Relaxed structures: Sc2TaNbO8

A uniaxial stress strained Sc2TaNbO8 along [100]. Positive strain is tensile. Indices refer to the conventional cell of the ordered crystal (P2). The atoms and the rest of the lattice relaxed, so that the only stress is the imposed one.

Sc2TaNbO8 (P2), -2.4% uniaxial strain along [100], relaxed in PBEsol (VASP):
{"group": "P2", "cell": {"a": 4.692, "b": 5.74, "c": 5.132, "beta": 91.19}, "sites": [["Nb", "1b", 0, 0.8229, 0.5], ["O", "2e", 0.2199, 0.8933, 0.1848], ["O", "2e", 0.2216, 0.1079, 0.6847], ["O", "2e", 0.2642, 0.3844, 0.1562], ["O", "2e", 0.2643, 0.6179, 0.6554], ["Sc", "1c", 0.5, 0.6725, 0], ["Sc", "1d", 0.5, 0.3243, 0.5], ["Ta", "1a", 0, 0.1735, 0]]}

Sc2TaNbO8 (P2), -1.2% uniaxial strain along [100], relaxed in PBEsol (VASP):
{"group": "P2", "cell": {"a": 4.75, "b": 5.706, "c": 5.111, "beta": 91.24}, "sites": [["Nb", "1b", 0, 0.8206, 0.5], ["O", "2e", 0.2184, 0.8938, 0.1853], ["O", "2e", 0.2202, 0.1074, 0.6851], ["O", "2e", 0.2645, 0.3855, 0.1563], ["O", "2e", 0.2646, 0.6168, 0.6556], ["Sc", "1c", 0.5, 0.6751, 0], ["Sc", "1d", 0.5, 0.3216, 0.5], ["Ta", "1a", 0, 0.1757, 0]]}

Sc2TaNbO8 (P2), +1.2% uniaxial strain along [100], relaxed in PBEsol (VASP):
{"group": "P2", "cell": {"a": 4.866, "b": 5.641, "c": 5.069, "beta": 91.36}, "sites": [["Nb", "1b", 0, 0.8158, 0.5], ["O", "2e", 0.2156, 0.8948, 0.1863], ["O", "2e", 0.2176, 0.1064, 0.686], ["O", "2e", 0.2651, 0.3878, 0.1569], ["O", "2e", 0.2652, 0.6146, 0.6562], ["Sc", "1c", 0.5, 0.6805, 0], ["Sc", "1d", 0.5, 0.3163, 0.5], ["Ta", "1a", 0, 0.1803, 0]]}

Sc2TaNbO8 (P2), +2.4% uniaxial strain along [100], relaxed in PBEsol (VASP):
{"group": "P2", "cell": {"a": 4.923, "b": 5.609, "c": 5.048, "beta": 91.41}, "sites": [["Nb", "1b", 0, 0.8134, 0.5], ["O", "2e", 0.2142, 0.8953, 0.1867], ["O", "2e", 0.2164, 0.1059, 0.6864], ["O", "2e", 0.2653, 0.3888, 0.1572], ["O", "2e", 0.2655, 0.6136, 0.6566], ["Sc", "1c", 0.5, 0.683, 0], ["Sc", "1d", 0.5, 0.3138, 0.5], ["Ta", "1a", 0, 0.1824, 0]]}

Sc2TaNbO8 (P2), +2.4% uniaxial strain along [100], other dimensions held, relaxed in PBEsol (VASP):
{"group": "P2", "cell": {"a": 4.923, "b": 5.673, "c": 5.091, "beta": 91.34}, "sites": [["Nb", "1b", 0, 0.8167, 0.5], ["O", "2e", 0.2128, 0.893, 0.1849], ["O", "2e", 0.215, 0.1086, 0.6848], ["O", "2e", 0.2657, 0.3849, 0.1555], ["O", "2e", 0.2657, 0.6176, 0.6549], ["Sc", "1c", 0.5, 0.6791, 0], ["Sc", "1d", 0.5, 0.3169, 0.5], ["Ta", "1a", 0, 0.1793, 0]]}
